Relaxed structures: Mg4Se3Te

Films of Mg4Se3Te with (010) faces were cut to different thicknesses. Each has the bulk's composition, and bare surfaces. Indices refer to the conventional cell of the ordered crystal (Cm). On the hexagonal axes of the simpler crystal in which Se and Te aren't told apart, (010) is of the type {11-20}. The in-plane lattice was held at the bulk's, and all atoms relaxed.

The (010) surface of Mg4Se3Te (Cm), 4.3 Å film, relaxed in PBEsol (VASP):
16
Lattice="13.8808 -0.0006 0 -0.0199 7.443 0 0 0 15.1541" pbc="T T F"
Te 4.46 1.377 5.94
Se 8.018 6.095 6.358
Se 11.424 1.34 6.527
Se 0.91 6.1 6.461
Mg 6.863 0.75 7.069
Mg 3.275 6.64 7.094
Mg 13.727 0.748 7.338
Mg 10.237 6.718 7.343
Mg 3.306 2.997 7.811
Mg 6.776 4.47 7.816
Mg 10.226 2.918 8.06
Mg 13.794 4.471 8.085
Se 4.474 5.062 8.627
Se 7.86 2.378 8.693
Se 1.087 2.374 8.796
Te 11.39 5.099 9.214

The (010) surface of Mg4Se3Te (Cm), 6.5 Å film, relaxed in PBEsol (VASP):
24
Lattice="13.8808 -0.0006 0 -0.0199 7.443 0 0 0 17.3082" pbc="T T F"
Te 4.32 1.544 6.175
Se 11.314 1.315 6.399
Se 0.913 6.038 6.425
Se 7.754 6.101 6.426
Mg 10.171 6.573 6.816
Mg 13.715 0.793 6.916
Mg 6.855 0.931 6.895
Mg 3.31 6.56 6.878
Mg 10.552 2.28 8.654
Se 0.918 2.363 8.654
Se 7.913 2.462 8.654
Mg 3.556 2.571 8.654
Mg 0.323 4.923 8.654
Te 11.383 4.938 8.654
Mg 7.095 4.994 8.654
Se 4.414 5.069 8.654
Mg 13.715 0.793 10.392
Mg 6.855 0.931 10.413
Mg 3.31 6.56 10.43
Mg 10.171 6.573 10.492
Se 11.314 1.315 10.909
Se 0.913 6.038 10.883
Se 7.754 6.101 10.883
Te 4.32 1.544 11.133

The (010) surface of Mg4Se3Te (Cm), 8.6 Å film, relaxed in PBEsol (VASP):
32
Lattice="13.8808 -0.0006 0 -0.0199 7.443 0 0 0 19.4623" pbc="T T F"
Te 4.325 1.466 6.02
Se 11.301 1.306 6.397
Se 7.746 6.117 6.416
Se 0.905 6.096 6.454
Mg 10.117 6.624 6.973
Mg 13.643 0.771 7.105
Mg 6.76 0.875 7.051
Mg 3.27 6.623 7.06
Mg 3.485 2.608 8.372
Mg 7.07 4.928 8.547
Mg 10.509 2.353 8.56
Mg 0.246 4.919 8.582
Se 0.903 2.414 8.714
Se 7.907 2.446 8.702
Se 4.421 5.005 8.682
Te 11.341 4.988 8.806
Te 4.41 1.267 10.657
Se 7.833 6.135 10.748
Se 11.371 1.284 10.78
Se 0.957 6.167 10.76
Mg 0.139 1.207 10.915
Mg 7.196 1.197 10.881
Mg 3.559 6.074 10.903
Mg 10.416 6.329 11.09
Mg 10.22 2.902 12.403
Mg 6.693 4.493 12.358
Mg 13.69 4.596 12.412
Mg 3.187 2.903 12.489
Se 0.815 2.396 13.046
Se 7.855 2.374 13.008
Se 4.351 5.028 13.065
Te 11.255 5.187 13.442

The (010) surface of Mg4Se3Te (Cm), 10.8 Å film, relaxed in PBEsol (VASP):
40
Lattice="13.8808 -0.0006 0 -0.0199 7.443 0 0 0 21.6164" pbc="T T F"
Te 4.29 1.506 6.08
Se 11.27 1.332 6.401
Se 0.889 6.074 6.474
Se 7.68 6.123 6.45
Mg 10.079 6.63 6.845
Mg 6.741 0.904 7.045
Mg 3.257 6.616 7.016
Mg 13.615 0.756 7.062
Mg 3.476 2.593 8.474
Mg 10.499 2.324 8.612
Mg 0.242 4.918 8.63
Se 4.405 5.008 8.646
Mg 7.047 4.96 8.624
Te 11.339 4.956 8.585
Se 0.885 2.405 8.666
Se 7.898 2.481 8.68
Mg 0.129 1.187 10.808
Se 11.371 1.22 10.808
Te 4.37 1.312 10.808
Mg 7.153 1.253 10.808
Mg 3.54 6.092 10.808
Se 0.952 6.151 10.808
Se 7.799 6.191 10.808
Mg 10.387 6.269 10.808
Se 7.898 2.481 12.936
Mg 10.499 2.324 13.005
Se 0.885 2.405 12.951
Mg 0.242 4.918 12.986
Se 4.405 5.008 12.971
Mg 7.047 4.96 12.992
Te 11.339 4.956 13.032
Mg 3.476 2.593 13.143
Mg 13.615 0.756 14.554
Mg 6.741 0.904 14.572
Mg 3.257 6.616 14.6
Mg 10.079 6.63 14.771
Se 0.889 6.074 15.143
Se 11.27 1.332 15.216
Se 7.68 6.123 15.166
Te 4.29 1.506 15.536
